Relaxed structures: ScZn3

Films of ScZn3 with (0001) faces were cut to different thicknesses. Each has the bulk's composition, and bare surfaces. The in-plane lattice was held at the bulk's, and all atoms relaxed.

ScZn3 (P63/mmc), relaxed in PBEsol (Quantum ESPRESSO):
{"group": "P6_3/mmc", "cell": {"a": 5.786, "c": 4.301}, "sites": [["Sc", "2d", "1/3", "2/3", 0.75], ["Zn", "6h", 0.1587, 0.3173, 0.25]]}

The (0001) surface of ScZn3 (P63/mmc), 4.3 Å film, relaxed in PBEsol (Quantum ESPRESSO):
8
Lattice="5.7856 0 0 -2.8928 5.0105 0 0 0 15.1573" pbc="T T F"
Zn 0 1.512 6.328
Zn -1.583 4.254 6.328
Zn 1.583 4.254 6.328
Sc 2.893 1.67 6.756
Sc 0 3.34 8.402
Zn 1.31 0.756 8.83
Zn 4.476 0.756 8.83
Zn 2.893 3.498 8.83

The (0001) surface of ScZn3 (P63/mmc), 6.5 Å film, relaxed in PBEsol (Quantum ESPRESSO):
12
Lattice="5.7856 0 0 -2.8928 5.0105 0 0 0 17.3146" pbc="T T F"
Sc 2.893 1.67 6.38
Zn 0 1.527 6.509
Zn -1.57 4.247 6.509
Zn 1.57 4.247 6.509
Zn 1.481 0.855 8.657
Zn 4.304 0.855 8.657
Sc 0 3.34 8.657
Zn 2.893 3.3 8.657
Zn 0 1.527 10.806
Zn -1.57 4.247 10.806
Zn 1.57 4.247 10.806
Sc 2.893 1.67 10.935

The (0001) surface of ScZn3 (P63/mmc), 8.6 Å film, relaxed in PBEsol (Quantum ESPRESSO):
16
Lattice="5.7856 0 0 -2.8928 5.0105 0 0 0 19.4719" pbc="T T F"
Zn 0 1.509 6.458
Sc 2.893 1.67 6.453
Zn -1.586 4.256 6.458
Zn 1.586 4.256 6.458
Sc 0 3.34 8.555
Zn 1.415 0.817 8.677
Zn 4.37 0.817 8.677
Zn 2.893 3.376 8.677
Zn 0 1.634 10.795
Zn -1.478 4.193 10.795
Zn 1.478 4.193 10.795
Sc 2.893 1.67 10.917
Zn 1.307 0.754 13.014
Zn 4.479 0.754 13.014
Sc 0 3.34 13.019
Zn 2.893 3.502 13.014
